Relaxed structures: Sb4Se3Te3

Films of Sb4Se3Te3 with (010) faces were cut to different thicknesses. Each has the bulk's composition, and bare surfaces. Indices refer to the conventional cell of the ordered crystal (C2/m). The in-plane lattice was held at the bulk's, and all atoms relaxed.

Sb4Se3Te3 (C2/m), relaxed in PBE (VASP):
{"group": "C2/m", "cell": {"a": 21.204, "b": 4.199, "c": 7.232, "beta": 95.46}, "sites": [["Sb", "4i", 0.0891, 0.5, 0.1848], ["Sb", "4i", 0.0956, 0, 0.6913], ["Se", "2a", 0, 0, 0], ["Se", "4i", 0.1598, 0, 0.3733], ["Te", "2d", 0, 0.5, 0.5], ["Te", "4i", 0.1801, 0.5, 0.881]]}

The (010) surface of Sb4Se3Te3 (C2/m), 4.1 Å film, relaxed in PBE (VASP):
20
Lattice="7.2312 0.0012 0 -2.0575 21.1156 0 0 0 15.0714" pbc="T T F"
Te 3.616 0.001 4.984
Sb 0.721 1.9 5.275
Sb 4.453 19.216 5.275
Te 5.704 3.684 5.533
Te -0.531 17.433 5.533
Se 0 0 6.977
Sb 4.264 1.864 7.049
Se 2.033 3.31 6.978
Se 3.141 17.807 6.978
Sb 0.909 19.253 7.049
Sb 1.938 8.695 8.022
Sb 3.236 12.422 8.022
Se 4.17 7.249 8.094
Se -1.029 10.558 8.095
Se 1.004 13.867 8.094
Te 0.498 6.875 9.539
Te 4.676 14.242 9.539
Sb 5.481 8.659 9.797
Sb -0.308 12.458 9.797
Te 2.587 10.558 10.087

The (010) surface of Sb4Se3Te3 (C2/m), 6.2 Å film, relaxed in PBE (VASP):
30
Lattice="7.2312 0.0012 0 -2.0575 21.1156 0 0 0 17.1428" pbc="T T F"
Te 3.616 0.001 6.411
Sb 0.824 2.031 6.62
Te 5.924 3.698 6.565
Se 3.855 7.136 6.649
Sb 1.723 8.389 6.56
Se -1.029 10.558 6.639
Sb 3.451 12.728 6.56
Se 1.318 13.98 6.649
Te -0.75 17.419 6.565
Sb 4.349 19.086 6.62
Se 0 0 8.571
Sb 4.489 1.762 8.571
Se 2.169 3.341 8.571
Te 0.275 6.861 8.571
Sb 5.265 8.915 8.571
Te 2.587 10.558 8.571
Sb -0.091 12.201 8.571
Te 4.898 14.256 8.571
Se 3.004 17.775 8.571
Sb 0.685 19.354 8.571
Sb 0.824 2.031 10.523
Se 3.855 7.136 10.494
Se -1.029 10.558 10.504
Se 1.318 13.98 10.494
Sb 4.349 19.086 10.523
Te 5.924 3.698 10.578
Sb 1.723 8.389 10.583
Sb 3.451 12.728 10.583
Te -0.75 17.419 10.578
Te 3.616 0.001 10.732

The (010) surface of Sb4Se3Te3 (C2/m), 8.3 Å film, relaxed in PBE (VASP):
40
Lattice="7.2312 0.0012 0 -2.0575 21.1156 0 0 0 19.2142" pbc="T T F"
Te 3.616 0.001 5.019
Sb 0.845 1.872 5.23
Sb 4.329 19.245 5.23
Te 5.85 3.726 5.278
Te -0.676 17.391 5.278
Se 2.145 3.405 6.85
Se 3.028 17.712 6.85
Se 0 0 6.983
Sb 4.448 2.007 6.972
Sb 0.726 19.11 6.972
Sb 1.857 8.604 7.549
Sb 3.317 12.513 7.549
Se 4.132 7.238 7.601
Se 1.042 13.879 7.601
Se -1.029 10.558 7.716
Te 0.496 6.905 9.314
Te 4.678 14.212 9.314
Sb 5.368 8.653 9.402
Sb -0.194 12.463 9.402
Te 2.587 10.558 9.527
Te 3.616 0.001 9.687
Sb 0.834 1.906 9.812
Sb 4.339 19.211 9.812
Te 5.707 3.654 9.9
Te -0.533 17.463 9.9
Se 0 0 11.499
Se 2.071 3.321 11.613
Se 3.103 17.795 11.613
Sb 4.346 1.955 11.665
Sb 0.828 19.161 11.665
Sb 1.754 8.552 12.242
Se -1.029 10.558 12.231
Sb 3.419 12.564 12.242
Se 4.057 7.154 12.364
Se 1.117 13.963 12.364
Te 0.353 6.833 13.936
Te 4.821 14.284 13.936
Sb 5.358 8.687 13.984
Sb -0.184 12.43 13.984
Te 2.587 10.558 14.195
